Relaxed structures: Ge3SSeTe

Biaxial strain was applied to Ge3SSeTe in the (11-20) plane. Positive strain is tensile. The atoms and the rest of the lattice relaxed, so that the only stress is the imposed one.

Ge3SSeTe (P3m1), relaxed in PBE (Quantum ESPRESSO):
{"group": "P3m1", "cell": {"a": 4.01, "c": 10.419}, "sites": [["Ge", "1a", 0, 0, 0.6723], ["Ge", "1b", "1/3", "2/3", 0.0386], ["Ge", "1c", "2/3", "1/3", 0.3417], ["S", "1a", 0, 0, 0.1512], ["Se", "1b", "1/3", "2/3", 0.4716], ["Te", "1c", "2/3", "1/3", 0.8247]]}

Ge3SSeTe (P3m1), -0.75% biaxial strain in the (11-20) plane, relaxed in PBE (Quantum ESPRESSO) (doubtful):
{"group": "Cm", "cell": {"a": 6.893, "b": 4.024, "c": 10.342, "beta": 90.0}, "sites": [["Ge", "2a", 0.1673, 0.5, 0.6714], ["Ge", "2a", 0.334, 0, 0.3407], ["Ge", "2a", 0.4986, 0.5, 0.038], ["S", "2a", 0.1663, 0.5, 0.1522], ["Se", "2a", 0.0003, 0, 0.4722], ["Te", "2a", 0.3335, 0, 0.8255]]}

Ge3SSeTe (P3m1), -1.5% biaxial strain in the (11-20) plane, relaxed in PBE (Quantum ESPRESSO) (doubtful):
{"group": "Cm", "cell": {"a": 6.841, "b": 4.038, "c": 10.264, "beta": 90.0}, "sites": [["Ge", "2a", 0.1684, 0.5, 0.6706], ["Ge", "2a", 0.3342, 0, 0.3397], ["Ge", "2a", 0.4977, 0.5, 0.0376], ["S", "2a", 0.1658, 0.5, 0.1533], ["Se", "2a", 0.0005, 0, 0.4728], ["Te", "2a", 0.3334, 0, 0.8262]]}

Ge3SSeTe (P3m1), -2.25% biaxial strain in the (11-20) plane, relaxed in PBE (Quantum ESPRESSO) (doubtful):
{"group": "Cm", "cell": {"a": 6.789, "b": 4.052, "c": 10.186, "beta": 90.0}, "sites": [["Ge", "2a", 0.1693, 0.5, 0.6695], ["Ge", "2a", 0.3351, 0, 0.3389], ["Ge", "2a", 0.4962, 0.5, 0.037], ["S", "2a", 0.1653, 0.5, 0.1543], ["Se", "2a", 0.0006, 0, 0.4736], ["Te", "2a", 0.3335, 0, 0.8269]]}

Ge3SSeTe (P3m1), -2.25% biaxial strain in the (11-20) plane, other dimensions held, relaxed in PBE (Quantum ESPRESSO) (doubtful):
{"group": "Cm", "cell": {"a": 6.789, "b": 4.01, "c": 10.186, "beta": 90.0}, "sites": [["Ge", "2a", 0.1683, 0.5, 0.6691], ["Ge", "2a", 0.3343, 0, 0.3384], ["Ge", "2a", 0.4976, 0.5, 0.0368], ["S", "2a", 0.166, 0.5, 0.1548], ["Se", "2a", 0.0004, 0, 0.4737], ["Te", "2a", 0.3333, 0, 0.8272]]}
